Relaxed structures: Be4CuAl

One point defect at a time was put into strained Be4CuAl: Be vacancy (12-fold site); Cu-on-Be antisite (12-fold site); Be-on-Al antisite. The perfect cell has 36 atoms. Its lattice was held, and the atoms relaxed.

Be4CuAl (Cm), under -4.5% of biaxial strain in the (110) plane, relaxed in PBE (GPAW):
{"group": "Cm", "cell": {"a": 7.356, "b": 4.142, "c": 4.45, "beta": 127.23}, "sites": [["Al", "2a", 0.2513, 0, 0.7511], ["Be", "2a", 0.1255, 0.5, 0.3756], ["Be", "2a", 0.1255, 0.5, 0.8752], ["Be", "4b", 0.3737, 0.2487, 0.3737], ["Cu", "2a", 0.0005, 0, 0.0007]]}

A neutral Be vacancy (12-fold site) in Be4CuAl (Cm), under -4.5% of biaxial strain in the (110) plane, 36-atom cell, relaxed in PBE (GPAW):
35
Lattice="-2.9286 -6.2126 -2.2251 -2.9286 6.2126 -2.2251 5.8573 0 -4.4502" pbc="T T T"
Be 0.735 -2.066 -7.787
Be -0.732 -1.029 -6.667
Al 1.451 0.065 -6.703
Be -0.726 1.051 -6.672
Al 1.451 4.076 -6.703
Al 1.562 -4.142 -6.638
Cu 2.97 2.071 -6.641
Be 0.76 -2.074 -5.575
Be -2.198 -0.003 -5.562
Be 3.664 -0.005 -5.562
Be 0.725 2.071 -5.536
Cu 0.018 -4.142 -4.475
Be -3.687 -1.01 -4.459
Be 2.2 1.034 -4.464
Al -1.482 2.071 -4.455
Be 2.2 3.108 -4.464
Be 2.203 -3.122 -4.447
Al -1.455 -2.071 -4.44
Be 2.197 -1.042 -4.442
Cu 0.004 0 -4.445
Be -3.721 1.046 -4.434
Cu 0.004 4.142 -4.445
Be -2.181 -4.142 -3.366
Be 0.73 -2.068 -3.337
Be -2.217 0.028 -3.329
Be 3.689 0.004 -3.35
Be 0.739 2.071 -3.342
Be -2.217 4.114 -3.329
Cu -2.942 -2.031 -2.255
Be -0.792 -3.117 -2.209
Be -0.758 -1.061 -2.234
Al 1.474 0 -2.215
Be -0.729 1.034 -2.207
Be -0.729 3.108 -2.207
Cu -0.014 -0.04 -0.03

A neutral Cu-on-Be antisite (12-fold site) in Be4CuAl (Cm), under -4.5% of biaxial strain in the (110) plane, 36-atom cell, relaxed in PBE (GPAW):
36
Lattice="-2.9286 -6.2126 -2.2251 -2.9286 6.2126 -2.2251 5.8573 0 -4.4502" pbc="T T T"
Be 0.733 -2.068 -7.786
Cu 0.732 2.071 -7.782
Al 1.479 -4.142 -6.673
Be -0.742 -1.045 -6.663
Al 1.471 0.008 -6.67
Al 1.471 4.134 -6.67
Be -0.774 1.032 -6.614
Cu 2.992 2.071 -6.618
Be 0.744 -2.065 -5.564
Be -2.197 -0.017 -5.561
Be 3.662 -0.003 -5.56
Be 0.719 2.071 -5.507
Al -1.451 -2.071 -4.459
Be -3.67 -1.034 -4.462
Be -3.651 1.018 -4.504
Cu -0.001 -4.142 -4.449
Be 2.155 -3.102 -4.389
Be 2.187 -1.026 -4.438
Cu 0.003 0.003 -4.443
Be 2.197 1.032 -4.439
Al -1.466 2.071 -4.44
Be 2.197 3.11 -4.439
Cu 0.003 4.138 -4.443
Be -2.186 -4.142 -3.382
Be 0.731 -2.054 -3.336
Be -2.201 0.006 -3.34
Be 3.673 -0.006 -3.339
Be 0.739 2.071 -3.335
Be -2.201 4.135 -3.34
Be -0.722 -3.089 -2.279
Cu -2.942 -2.015 -2.287
Be -0.741 -1.037 -2.237
Al 1.477 0 -2.234
Be -0.739 1.039 -2.232
Be -0.739 3.102 -2.232
Cu -0.013 -0.056 -0.062

A neutral Be-on-Al antisite in Be4CuAl (Cm), under -4.5% of biaxial strain in the (110) plane, 36-atom cell, relaxed in PBE (GPAW):
36
Lattice="-2.9286 -6.2126 -2.2251 -2.9286 6.2126 -2.2251 5.8573 0 -4.4502" pbc="T T T"
Be 0.698 -2.071 -7.815
Be 0.751 2.106 -7.77
Al 1.476 -4.143 -6.677
Be -0.741 -1.043 -6.692
Al 1.476 0.001 -6.677
Be -0.735 1.047 -6.679
Cu 2.897 2.117 -6.674
Be 1.479 4.142 -6.682
Cu 2.897 6.166 -6.674
Cu 2.95 -2.071 -6.619
Be 0.735 -2.071 -5.569
Be -2.193 -0.001 -5.567
Be 0.754 2.103 -5.582
Be 3.68 -0.035 -5.545
Be 2.216 -3.093 -4.451
Al -1.457 -2.071 -4.453
Be 2.216 -1.049 -4.451
Be 2.194 1.024 -4.454
Al -1.454 2.078 -4.45
Be 2.187 3.114 -4.467
Cu 0.025 4.142 -4.503
Cu 0.005 -4.142 -4.45
Be -3.677 -1.032 -4.449
Cu 0.005 0.001 -4.45
Be -3.677 1.029 -4.447
Be 3.683 -0.032 -3.356
Be -2.198 -4.138 -3.331
Be 0.733 -2.071 -3.331
Be -2.198 -0.004 -3.331
Be 0.735 2.072 -3.342
Be -2.232 4.142 -3.311
Be -0.746 -3.097 -2.207
Be -0.746 -1.045 -2.207
Al 1.475 -0.007 -2.225
Be -0.749 1.042 -2.222
Be -0.748 3.102 -2.224
